Relaxed structures: Fe2Co3Pd3

The amount of Li in Fe2Co3Pd3 was varied, by putting it in place of one Pd atom (next to 6 Co and 6 Pd) in cells of 32 and 16 atoms. In each cell the atoms and the lattice relaxed.

Li substituting for Pd (next to 6 Co and 6 Pd) in Fe2Co3Pd3 (P3m1), 8.33% Li, spin-polarized, relaxed in PBEsol:
{"group": "P3m1", "cell": {"a": 5.26, "c": 16.496}, "sites": [["Co", "1b", "1/3", "2/3", 0.8687], ["Co", "1c", "2/3", "1/3", 0.1235], ["Co", "1c", "2/3", "1/3", 0.6393], ["Co", "3d", 0.1647, 0.3295, 0.1259], ["Co", "3d", 0.1672, 0.3345, 0.639], ["Co", "3d", 0.3284, 0.1642, 0.8668], ["Fe", "1a", 0, 0, 0.2398], ["Fe", "1a", 0, 0, 0.7529], ["Fe", "3d", 0.0001, 0.5001, 0.7543], ["Fe", "3d", 0.5001, 0.0003, 0.2388], ["Li", "1a", 0, 0, 0.9967], ["Pd", "1a", 0, 0, 0.5117], ["Pd", "1b", "1/3", "2/3", 0.3673], ["Pd", "3d", 0.3334, 0.1667, 0.3676], ["Pd", "3d", 0.5, 0, 0.5115], ["Pd", "3d", 0.5001, 0.0001, 0.9962]]}

Li substituting for Pd (next to 6 Co and 6 Pd) in Fe2Co3Pd3 (P3m1), 16.7% Li, spin-polarized, relaxed in PBEsol:
16
Lattice="2.6261 0 0 -1.3131 2.2743 0 0 0 33.1143" pbc="T T T"
Co 0 1.516 2.102
Fe 0 0 3.959
Pd 1.313 0.758 6.085
Pd 0 0 8.464
Co 0 1.516 10.572
Fe 0 0 12.47
Co 1.313 0.758 14.356
Pd 0 0 16.494
Co 0 1.516 18.635
Fe 0 0 20.528
Pd 1.313 0.758 22.65
Pd 0 0 25.029
Co 0 1.516 27.134
Fe 0 0 29.04
Co 1.313 0.758 30.893
Li 0 0 33.061
